Relaxed structures: TiCu2

In TiCu2, one Cu atom in 16 was replaced by Mn, Co or Pd. All runs used one cell of 24 atoms, in which the atoms and the lattice relaxed.

TiCu2 (Fd-3m), spin-polarized, relaxed in HISS (doubtful):
{"group": "Fd-3m", "origin": 2, "cell": {"a": 6.944}, "sites": [["Cu", "16c", 0, 0, 0], ["Ti", "8b", 0.125, 0.125, 0.625]]}

Mn substituting for Cu in TiCu2 (Fd-3m), 1 in 16, spin-polarized, relaxed in r2SCAN:
{"group": "R-3m", "cell": {"a": 9.734, "c": 11.951}, "sites": [["Cu", "9e", 0, 0.5, 0], ["Cu", "18g", 0, 0.2495, 0.5], ["Cu", "18h", 0.0843, 0.1685, 0.1659], ["Mn", "3a", 0, 0, 0], ["Ti", "6c", 0, 0, 0.3746], ["Ti", "18h", 0.0071, 0.5036, 0.3754]]}

Mn substituting for Cu in TiCu2 (Fd-3m), 1 in 16, spin-polarized, relaxed in PBEsol (doubtful):
{"group": "R-3m", "cell": {"a": 9.617, "c": 11.838}, "sites": [["Cu", "9e", 0, 0.5, 0], ["Cu", "18g", 0, 0.2495, 0.5], ["Cu", "18h", 0.0834, 0.1668, 0.1681], ["Mn", "3a", 0, 0, 0], ["Ti", "6c", 0, 0, 0.3731], ["Ti", "18h", 0.0054, 0.5027, 0.6263]]}

Mn substituting for Cu in TiCu2 (Fd-3m), 1 in 16, spin-polarized, relaxed in HSE06 (doubtful):
{"group": "R-3m", "cell": {"a": 9.882, "c": 12.089}, "sites": [["Cu", "9e", 0, 0.5, 0], ["Cu", "18g", 0, 0.2495, 0.5], ["Cu", "18h", 0.0843, 0.1686, 0.167], ["Mn", "3a", 0, 0, 0], ["Ti", "6c", 0, 0, 0.3749], ["Ti", "18h", 0.0075, 0.5038, 0.3763]]}

Mn substituting for Cu in TiCu2 (Fd-3m), 1 in 16, spin-polarized, relaxed in HISS (doubtful):
{"group": "R-3m", "cell": {"a": 9.88, "c": 12.138}, "sites": [["Cu", "9e", 0, 0.5, 0], ["Cu", "18g", 0, 0.2498, 0.5], ["Cu", "18h", 0.0843, 0.1686, 0.1679], ["Mn", "3a", 0, 0, 0], ["Ti", "6c", 0, 0, 0.3749], ["Ti", "18h", 0.0079, 0.504, 0.3763]]}

Co substituting for Cu in TiCu2 (Fd-3m), 1 in 16, spin-polarized, relaxed in r2SCAN (doubtful):
{"group": "R-3m", "cell": {"a": 9.672, "c": 11.911}, "sites": [["Co", "3a", 0, 0, 0], ["Cu", "9e", 0, 0.5, 0], ["Cu", "18g", 0, 0.2501, 0.5], ["Cu", "18h", 0.0832, 0.1664, 0.1679], ["Ti", "6c", 0, 0, 0.3753], ["Ti", "18h", 0.0062, 0.5031, 0.6253]]}

Co substituting for Cu in TiCu2 (Fd-3m), 1 in 16, spin-polarized, relaxed in PBEsol (doubtful):
{"group": "R-3m", "cell": {"a": 9.609, "c": 11.791}, "sites": [["Co", "3a", 0, 0, 0], ["Cu", "9e", 0, 0.5, 0], ["Cu", "18g", 0, 0.2498, 0.5], ["Cu", "18h", 0.0831, 0.1663, 0.1676], ["Ti", "6c", 0, 0, 0.3734], ["Ti", "18h", 0.0096, 0.5048, 0.6253]]}

Pd substituting for Cu in TiCu2 (Fd-3m), 1 in 16, spin-polarized, relaxed in r2SCAN:
{"group": "R-3m", "cell": {"a": 9.708, "c": 12.039}, "sites": [["Cu", "9e", 0, 0.5, 0], ["Cu", "18g", 0, 0.2502, 0.5], ["Cu", "18h", 0.0836, 0.1672, 0.1722], ["Pd", "3a", 0, 0, 0], ["Ti", "6c", 0, 0, 0.3761], ["Ti", "18h", 0.0006, 0.5003, 0.6256]]}

Pd substituting for Cu in TiCu2 (Fd-3m), 1 in 16, spin-polarized, relaxed in PBEsol:
{"group": "R-3m", "cell": {"a": 9.649, "c": 11.929}, "sites": [["Cu", "9e", 0, 0.5, 0], ["Cu", "18g", 0, 0.2497, 0.5], ["Cu", "18h", 0.0837, 0.1673, 0.1723], ["Pd", "3a", 0, 0, 0], ["Ti", "6c", 0, 0, 0.3756], ["Ti", "18h", 0.0023, 0.5011, 0.6253]]}

Pd substituting for Cu in TiCu2 (Fd-3m), 1 in 16, spin-polarized, relaxed in HSE06:
{"group": "R-3m", "cell": {"a": 9.805, "c": 12.204}, "sites": [["Cu", "9e", 0, 0.5, 0], ["Cu", "18g", 0, 0.2503, 0.5], ["Cu", "18h", 0.0835, 0.167, 0.1719], ["Pd", "3a", 0, 0, 0], ["Ti", "6c", 0, 0, 0.3754], ["Ti", "18h", 0.002, 0.501, 0.626]]}

Pd substituting for Cu in TiCu2 (Fd-3m), 1 in 16, spin-polarized, relaxed in HISS (doubtful):
{"group": "R-3m", "cell": {"a": 9.815, "c": 12.216}, "sites": [["Cu", "9e", 0, 0.5, 0], ["Cu", "18g", 0, 0.2509, 0.5], ["Cu", "18h", 0.0835, 0.1669, 0.1717], ["Pd", "3a", 0, 0, 0], ["Ti", "6c", 0, 0, 0.376], ["Ti", "18h", 0.0014, 0.5007, 0.6261]]}
